Relaxed structures: Ru2Cu3Al5

Films of Ru2Cu3Al5 with (110) faces were cut to different thicknesses. Each has the bulk's composition, and bare surfaces. Indices refer to the conventional cell of the ordered crystal (C2/m). On the cubic axes of the simpler crystal in which Cu and Ru aren't told apart, (110) is of the type {321}. The in-plane lattice was held at the bulk's, and all atoms relaxed.

The (110) surface of Ru2Cu3Al5 (C2/m), 4.0 Å film, relaxed in PBEsol:
10
Lattice="5.1093 0.003 0 -1.6061 6.4161 0 0 0 16.1649" pbc="T T F"
Al 1.764 0.601 6.595
Cu 4.182 0.574 6.752
Al 0.138 2.79 7.108
Ru 2.68 2.805 7.358
Cu 0.948 5.042 8.082
Al 3.502 5.044 8.082
Ru 0.821 0.864 8.807
Al 3.364 0.879 9.057
Cu -0.681 3.095 9.413
Al 1.738 3.068 9.57

The (110) surface of Ru2Cu3Al5 (C2/m), 7.9 Å film, relaxed in PBEsol:
20
Lattice="5.1093 0.003 0 -1.6061 6.4161 0 0 0 20.1352" pbc="T T F"
Al 1.893 0.755 6.52
Cu 4.326 0.689 6.72
Al 0.153 2.898 7.337
Ru 2.703 2.892 7.452
Al 3.733 5.095 7.837
Cu 1.227 5.171 7.994
Ru 0.938 0.865 8.815
Al 3.463 1.064 8.974
Al 1.691 3.199 9.716
Cu 4.234 3.241 9.869
Cu 2.77 5.472 10.266
Al 0.204 5.511 10.419
Al 0.038 1.23 11.161
Ru 2.562 1.429 11.32
Cu 0.668 3.539 12.141
Al 3.271 3.617 12.298
Ru -0.809 5.818 12.683
Al 1.742 5.812 12.798
Cu 4.284 1.608 13.415
Al 1.607 1.539 13.615

The (110) surface of Ru2Cu3Al5 (C2/m), 11.9 Å film, relaxed in PBEsol:
30
Lattice="5.1093 0.003 0 -1.6061 6.4161 0 0 0 24.1054" pbc="T T F"
Al 1.838 0.686 6.568
Cu 4.298 0.65 6.744
Al 0.165 2.883 7.255
Ru 2.714 2.844 7.396
Al 3.679 5.077 7.93
Cu 1.176 5.144 8.013
Ru 0.904 0.903 8.874
Al 3.439 1.039 8.99
Cu -0.75 3.199 9.697
Al 1.791 3.241 9.652
Al 0.218 5.544 10.415
Cu 2.778 5.568 10.403
Al 0.04 1.345 11.292
Ru 2.569 1.494 11.333
Cu 0.947 3.667 12.053
Al 3.501 3.669 12.053
Ru -0.675 5.841 12.773
Al 1.854 5.989 12.813
Al 1.676 1.791 13.691
Cu 4.225 1.769 13.703
Cu 2.644 4.136 14.408
Al 0.103 4.093 14.453
Al -1.545 6.295 15.116
Ru 2.596 0.016 15.232
Cu 0.718 2.191 16.092
Al 3.324 2.26 16.175
Ru -0.82 4.491 16.71
Al 1.728 4.451 16.85
Cu 4.311 0.272 17.362
Al 1.662 0.232 17.537

The (110) surface of Ru2Cu3Al5 (C2/m), 15.9 Å film, relaxed in PBEsol:
40
Lattice="5.1093 0.003 0 -1.6061 6.4161 0 0 0 28.0757" pbc="T T F"
Al 1.823 0.676 6.551
Cu 4.276 0.63 6.726
Al 0.126 2.859 7.271
Ru 2.673 2.841 7.394
Al 3.648 5.061 7.924
Cu 1.145 5.126 8.008
Ru 0.896 0.863 8.854
Al 3.431 1.03 8.97
Cu -0.792 3.2 9.724
Al 1.755 3.212 9.654
Al 0.18 5.533 10.44
Cu 2.742 5.547 10.403
Al 0.042 1.32 11.245
Ru 2.571 1.46 11.313
Cu 0.872 3.631 12.031
Al 3.441 3.671 12.092
Ru -0.714 5.864 12.812
Al 1.819 5.959 12.834
Cu 4.298 1.728 13.581
Al 1.733 1.824 13.652
Al 0.16 4.136 14.424
Cu 2.704 4.234 14.494
Al 0.074 0 15.242
Ru 2.607 0.096 15.263
Cu 1.021 2.328 16.045
Al 3.562 2.292 15.984
Ru -0.678 4.499 16.762
Al 1.851 4.639 16.831
Al 1.713 0.426 17.636
Cu 4.261 0.416 17.672
Al 0.138 2.748 18.421
Cu 2.685 2.76 18.352
Al 3.571 4.932 19.106
Ru 0.997 5.096 19.222
Cu 0.748 0.834 20.067
Al 3.354 0.901 20.151
Ru -0.78 3.119 20.681
Al 1.767 3.1 20.805
Cu 2.726 5.333 21.35
Al 0.069 5.283 21.524
